Relaxed structures: CoAl2

In CoAl2 at 4 GPa, every Al atom was replaced by Si, Cu or Ge. Each began in the structure of CoAl2, and the atoms and the lattice relaxed at 4 GPa within its symmetry.

CoSi2 (P-3m1), at 4 GPa, relaxed in PBEsol (Quantum ESPRESSO):
{"group": "P-3m1", "cell": {"a": 2.755, "c": 5.317}, "sites": [["Co", "1b", 0, 0, 0.5], ["Si", "2d", "1/3", "2/3", 0.8111]]}

CoCu2 (P-3m1), at 4 GPa, spin-polarized, relaxed in PBEsol (Quantum ESPRESSO):
{"group": "P-3m1", "cell": {"a": 2.462, "c": 6.145}, "sites": [["Co", "1b", 0, 0, 0.5], ["Cu", "2d", "1/3", "2/3", 0.8319]]}

CoGe2 (P-3m1), at 4 GPa, relaxed in PBEsol (Quantum ESPRESSO):
{"group": "P-3m1", "cell": {"a": 2.938, "c": 5.486}, "sites": [["Co", "1b", 0, 0, 0.5], ["Ge", "2d", "1/3", "2/3", 0.8015]]}
